Relaxed structures: C6H6F8O6

Hydrostatic pressure was applied to C6H6F8O6. The atoms and the lattice relaxed at each pressure.

C6H6F8O6 (C2/c), relaxed in rVV10 (our DFT code):
{"group": "C2/c", "cell": {"a": 21.353, "b": 5.032, "c": 10.74, "beta": 112.92}, "sites": [["C", "8f", 0.0253, 0.2262, 0.326], ["C", "8f", 0.1011, 0.28, 0.3481], ["C", "8f", 0.1519, 0.1951, 0.492], ["F", "8f", 0.0053, 0.4171, 0.3925], ["F", "8f", 0.0229, 0.0167, 0.882], ["F", "8f", 0.1099, 0.4535, 0.8319], ["F", "8f", 0.1152, 0.1448, 0.2505], ["H", "8f", 0.1913, 0.2546, 0.7136], ["H", "8f", 0.2092, 0.1007, 0.8708], ["H", "8f", 0.2411, 0.1585, 0.1323], ["O", "8f", 0.1444, 0.3159, 0.5879], ["O", "8f", 0.1957, 0.0199, 0.4989], ["O", "8f", 0.2302, 0.1908, 0.8117]]}

C6H6F8O6 (C2/c), relaxed in LDA (CP2K):
{"group": "C2/c", "cell": {"a": 21.08, "b": 4.823, "c": 10.504, "beta": 112.92}, "sites": [["C", "8f", 0.025, 0.2252, 0.3267], ["C", "8f", 0.1003, 0.2833, 0.347], ["C", "8f", 0.1508, 0.1988, 0.4918], ["F", "8f", 0.0048, 0.4217, 0.3932], ["F", "8f", 0.0231, 0.0248, 0.8829], ["F", "8f", 0.1082, 0.4428, 0.8297], ["F", "8f", 0.1143, 0.1414, 0.2496], ["H", "8f", 0.19, 0.2596, 0.7137], ["H", "8f", 0.2088, 0.0951, 0.8758], ["H", "8f", 0.2397, 0.1524, 0.1279], ["O", "8f", 0.1429, 0.3215, 0.5891], ["O", "8f", 0.1956, 0.0199, 0.499], ["O", "8f", 0.2299, 0.1908, 0.8135]]}

C6H6F8O6 (C2/c), at 1 GPa, relaxed in rVV10 (our DFT code):
{"group": "C2/c", "cell": {"a": 19.983, "b": 5.071, "c": 10.384, "beta": 108.52}, "sites": [["C", "8f", 0.0239, 0.2028, 0.3263], ["C", "8f", 0.1025, 0.2763, 0.3474], ["C", "8f", 0.1521, 0.2013, 0.4916], ["F", "8f", 0.0024, 0.3804, 0.1041], ["F", "8f", 0.0226, 0.0429, 0.8805], ["F", "8f", 0.1074, 0.4575, 0.8293], ["F", "8f", 0.1236, 0.1483, 0.2495], ["H", "8f", 0.1931, 0.2753, 0.7149], ["H", "8f", 0.2108, 0.1112, 0.8695], ["H", "8f", 0.2387, 0.1428, 0.1349], ["O", "8f", 0.1439, 0.3344, 0.5873], ["O", "8f", 0.1961, 0.0169, 0.4985], ["O", "8f", 0.2328, 0.2095, 0.8071]]}

C6H6F8O6 (C2/c), at 1 GPa, relaxed in r2SCAN+D3(BJ) (our DFT code):
{"group": "C2/c", "cell": {"a": 19.989, "b": 5.08, "c": 10.223, "beta": 108.83}, "sites": [["C", "8f", 0.0249, 0.1967, 0.8264], ["C", "8f", 0.1023, 0.2696, 0.8425], ["C", "8f", 0.1531, 0.1995, 0.9879], ["F", "8f", 0.0007, 0.3717, 0.8984], ["F", "8f", 0.0246, 0.0447, 0.3811], ["F", "8f", 0.1065, 0.4699, 0.3215], ["F", "8f", 0.1215, 0.1384, 0.7446], ["H", "8f", 0.1922, 0.2797, 0.2065], ["H", "8f", 0.2103, 0.117, 0.3653], ["H", "8f", 0.2396, 0.143, 0.6383], ["O", "8f", 0.1462, 0.3381, 0.0833], ["O", "8f", 0.1957, 0.0147, 0.9963], ["O", "8f", 0.232, 0.2134, 0.3033]]}

C6H6F8O6 (C2/c), at 1 GPa, relaxed in LDA (CP2K):
{"group": "C2/c", "cell": {"a": 20.092, "b": 4.825, "c": 10.228, "beta": 109.72}, "sites": [["C", "8f", 0.0241, 0.209, 0.8268], ["C", "8f", 0.1013, 0.2828, 0.8456], ["C", "8f", 0.1512, 0.2063, 0.9908], ["F", "8f", 0.0003, 0.3979, 0.6046], ["F", "8f", 0.0231, 0.0434, 0.3827], ["F", "8f", 0.1063, 0.442, 0.3267], ["F", "8f", 0.1204, 0.1458, 0.7478], ["H", "8f", 0.1907, 0.28, 0.2116], ["H", "8f", 0.2096, 0.1041, 0.3725], ["H", "8f", 0.2383, 0.1391, 0.6312], ["O", "8f", 0.143, 0.3412, 0.0879], ["O", "8f", 0.196, 0.0187, 0.9983], ["O", "8f", 0.2314, 0.2068, 0.3081]]}

C6H6F8O6 (C2/c), at 2 GPa, relaxed in rVV10 (our DFT code):
{"group": "C2/c", "cell": {"a": 19.508, "b": 5.005, "c": 10.277, "beta": 106.99}, "sites": [["C", "8f", 0.0229, 0.2001, 0.3267], ["C", "8f", 0.1026, 0.2794, 0.3488], ["C", "8f", 0.1515, 0.2051, 0.493], ["F", "8f", 0.006, 0.3774, 0.1042], ["F", "8f", 0.0211, 0.0494, 0.8802], ["F", "8f", 0.1064, 0.4506, 0.831], ["F", "8f", 0.1264, 0.1526, 0.2508], ["H", "8f", 0.1931, 0.2815, 0.7164], ["H", "8f", 0.2109, 0.1125, 0.8699], ["H", "8f", 0.2377, 0.139, 0.1359], ["O", "8f", 0.1427, 0.3424, 0.5887], ["O", "8f", 0.1958, 0.0159, 0.4997], ["O", "8f", 0.2333, 0.2126, 0.8058]]}

C6H6F8O6 (C2/c), at 2 GPa, relaxed in r2SCAN+D3(BJ) (our DFT code):
{"group": "C2/c", "cell": {"a": 19.568, "b": 4.993, "c": 10.108, "beta": 107.42}, "sites": [["C", "8f", 0.0241, 0.1931, 0.3267], ["C", "8f", 0.1025, 0.2726, 0.3427], ["C", "8f", 0.1527, 0.2044, 0.4884], ["F", "8f", 0.0021, 0.3685, 0.1011], ["F", "8f", 0.0239, 0.0531, 0.881], ["F", "8f", 0.1055, 0.4621, 0.8214], ["F", "8f", 0.124, 0.1412, 0.2446], ["H", "8f", 0.1929, 0.2875, 0.709], ["H", "8f", 0.2103, 0.1186, 0.8659], ["H", "8f", 0.2384, 0.1377, 0.1383], ["O", "8f", 0.1455, 0.3482, 0.5836], ["O", "8f", 0.1956, 0.0139, 0.4969], ["O", "8f", 0.2325, 0.2179, 0.8025]]}

C6H6F8O6 (C2/c), at 2 GPa, relaxed in LDA (CP2K):
{"group": "C2/c", "cell": {"a": 19.336, "b": 4.881, "c": 9.928, "beta": 106.68}, "sites": [["C", "8f", 0.024, 0.1893, 0.827], ["C", "8f", 0.1021, 0.2754, 0.8406], ["C", "8f", 0.1522, 0.2118, 0.9867], ["F", "8f", 0.0031, 0.3674, 0.5988], ["F", "8f", 0.0245, 0.0633, 0.382], ["F", "8f", 0.1036, 0.4532, 0.3173], ["F", "8f", 0.1245, 0.1394, 0.7413], ["H", "8f", 0.1928, 0.3027, 0.2085], ["H", "8f", 0.2094, 0.1187, 0.3689], ["H", "8f", 0.2366, 0.1266, 0.6328], ["O", "8f", 0.1456, 0.3634, 0.0829], ["O", "8f", 0.1952, 0.014, 0.9958], ["O", "8f", 0.2327, 0.2261, 0.3034]]}

C6H6F8O6 (C2/c), at 4 GPa, relaxed in rVV10 (our DFT code):
{"group": "C2/c", "cell": {"a": 19.139, "b": 4.892, "c": 10.056, "beta": 105.16}, "sites": [["C", "8f", 0.0227, 0.1903, 0.8268], ["C", "8f", 0.1024, 0.2773, 0.8443], ["C", "8f", 0.1516, 0.2131, 0.9894], ["F", "8f", 0.0074, 0.3692, 0.6012], ["F", "8f", 0.0215, 0.0649, 0.3814], ["F", "8f", 0.1043, 0.4478, 0.3218], ["F", "8f", 0.1274, 0.1431, 0.745], ["H", "8f", 0.1943, 0.3025, 0.214], ["H", "8f", 0.2097, 0.1227, 0.3673], ["H", "8f", 0.2363, 0.1281, 0.6369], ["O", "8f", 0.1443, 0.367, 0.084], ["O", "8f", 0.1947, 0.0125, 0.9979], ["O", "8f", 0.2335, 0.226, 0.3021]]}

C6H6F8O6 (C2/c), at 4 GPa, relaxed in r2SCAN+D3(BJ) (our DFT code):
{"group": "C2/c", "cell": {"a": 19.263, "b": 4.866, "c": 9.867, "beta": 105.87}, "sites": [["C", "8f", 0.0245, 0.1834, 0.3266], ["C", "8f", 0.1024, 0.2715, 0.3359], ["C", "8f", 0.1534, 0.2151, 0.4828], ["F", "8f", 0.0019, 0.3611, 0.0972], ["F", "8f", 0.0254, 0.0689, 0.8824], ["F", "8f", 0.1029, 0.4581, 0.8089], ["F", "8f", 0.1246, 0.1316, 0.2362], ["H", "8f", 0.1946, 0.3121, 0.7059], ["H", "8f", 0.2089, 0.1304, 0.8624], ["H", "8f", 0.2372, 0.1241, 0.1382], ["O", "8f", 0.1481, 0.3769, 0.5764], ["O", "8f", 0.1947, 0.0121, 0.4939], ["O", "8f", 0.2325, 0.2345, 0.7987]]}
